Orthorhombic Ga5P3Se3 from first principles

The starting structure is a calculated one, made by putting other elements into a structure from the Materials Project or the Crystallography Open Database and relaxing it with the learned potential PET-OMat.

Method
Our DFT code relaxed the cell in HSE06, with our DFT code's soft PAW datasets, plane waves to 420 eV, Gaussian smearing of 0.02 eV, and energies, forces and stresses corrected to twice the k-points along each axis by r2SCAN's change. A copy was also relaxed with r2SCAN (our DFT code).

Computing times, on virtual CPUs of a shared AMD EPYC server
Method | k-points | One run
HSE06 (our DFT code) | 6×2×4 | 2 min on 2 CPUs
r2SCAN (our DFT code) | 7×3×5 | 84 s on 1 CPU
rSCAN (GPAW) | 7×3×5 | not given
SCAN+rVV10 (VASP) | 7×3×5 | not given
HSEsol (our DFT code) | 4×2×3 | 98 s on 1 CPU
One run is the wall time to compute the 11-atom cell from scratch, at fixed geometry with those k-points, plus any analysis of its bands, orbitals and charges, which differs between methods. Semilocal runs correct the energies, forces and stresses of HSE06 (our DFT code) and HSEsol (our DFT code) for a coarse k-mesh, and a single run's time leaves them out.

The formation energy's elemental references include orthorhombic P.

Structure
The crystal is orthorhombic (Pmm2). Its primitive cell in JSON:
{"lattice_angstrom": [[3.8669, 0.0, 0.0], [0.0, 11.6026, 0.0], [0.0, 0.0, 5.5285]], "species": ["P", "P", "P", "Ga", "Ga", "Ga", "Ga", "Ga", "Se", "Se", "Se"], "fractional": [[0.5, 0.0, 0.7515], [0.0, 0.1668, 0.2492], [0.0, 0.8332, 0.2492], [0.0, 0.0, 0.0], [0.0, 0.3366, 0.0079], [0.0, 0.6634, 0.0079], [0.5, 0.1633, 0.4971], [0.5, 0.8367, 0.4971], [0.0, 0.5, 0.258], [0.5, 0.3407, 0.7313], [0.5, 0.6593, 0.7313]]}

Properties
Method | Band gap (eV) | Formation energy (eV/atom) | Volume per atom (Å³)
HSE06 | 1.58 | −0.596 | 22.55
r2SCAN | 1.07 | −0.602 | 22.38

In HSE06 the gap is indirect. LDA in the program GPAW disagrees on the band gap, giving 0.59 eV. Local-orbital optB88-vdW in the program CP2K disagrees on the band gap, giving 0.62 eV.

Stability
At 0 K, HSE06 finds no imaginary vibration at the zone centre.